Computed properties of Na2GeN2 (C2/m)

Na2GeN2 was built from Na2CN2 (C2/m) by replacing C by Ge.

Method
The geometry is from PBEsol (VASP, 520 eV cutoff) under symmetry constraints. Values from the hybrid HSE06 (VASP), the machine-learned potential PET-OMat-S+D3(BJ) and r2SCAN (VASP) follow a separate relaxation.

Computing times, on virtual CPUs of a shared Intel Xeon server
Method | k-points | One run
PBEsol (VASP) | 7×7×5 | 42 s on 1 CPU
r2SCAN (VASP) | 7×7×5 | 1.7 min on 1 CPU
MGGAC (VASP) | 7×7×5 | 1.7 min on 1 CPU
HSE06 (VASP) | 4×4×3 | 2.7 min on 8 CPUs
sX-LDA (VASP) | 4×4×3 | 4.5 min on 16 CPUs
RPA@r2SCAN (VASP) | n/a | 66 min on 16 CPUs
PET-OMat-S+D3(BJ) | n/a | under 1 s on 1 CPU
One run is the wall time to compute the 5-atom cell from scratch, at fixed geometry with those k-points, plus any analysis of its bands, orbitals and charges, which differs between methods. Semilocal runs correct the energies, forces and stresses of HSE06 (VASP) and sX-LDA (VASP) for a coarse k-mesh, and a single run's time leaves them out. The RPA's time for a cell covers about twenty starts of its program, on the primitive cell and several k-meshes, which count as one run.

The cell's proportions changed by 23% as it relaxed. The relaxed crystal lies within 0.1 Å of the higher symmetry I4/mmm. In a test of crystals so near a higher symmetry, about one in twenty had stopped over 1 meV per atom short of its minimum. The HSE06 k-mesh is coarse, which can put its gap about 0.1 eV off.

Properties
Property | PBEsol | HSE06 | PET-OMat-S+D3(BJ) | r2SCAN
Band gap (eV) | 0.42 | 1.51 | n/a | 0.85
Formation energy (eV/atom) | 0.085 | 0.178 | −0.012 | 0.019
Volume per atom (Å³) | 16.18 | 16.51 | 15.95 | 16.18
Bulk modulus (GPa) | 40 | n/a | 42 | n/a
Harmonic-mean electron mass (m_e) | 0.281 | 0.325 | n/a | 0.324
Shear modulus (GPa) | 14 | n/a | 20 | n/a
Debye temperature from elasticity (K) | 288 | n/a | 335 | n/a

In PBEsol the gap is indirect; the valence edge is mainly N p. Local-orbital LDA in the program SIESTA disagrees on the formation energy, giving −0.152 eV/atom.

Stability
At 0 K, PBEsol finds no imaginary vibration at the zone centre. In PBEsol it is unstable against its elements. The RPA's numerical error is about 5 meV per atom in a crystal with a clear gap and 15 in one without, or at times three times that, so it doesn't resolve smaller differences. In RPA@r2SCAN (VASP), at the PBEsol geometry and so with some strain energy, this crystal's formation energy from the elements is 0.053 eV/atom.

Structure
The crystal is monoclinic (C2/m). Its primitive cell in POSCAR format:
Na2GeN2
1.0
-0.0199 3.5997 -0.1534
-3.5996 -0.0284 -0.1534
1.5252 -1.5048 6.3733
Ge N Na
1 2 2
Direct
0 0 0
0.1377 0.1377 0.2719
0.8623 0.8623 0.7281
0.3293 0.3293 0.659
0.6707 0.6707 0.341

Na has 5 N at 2.41 to 2.59 Å.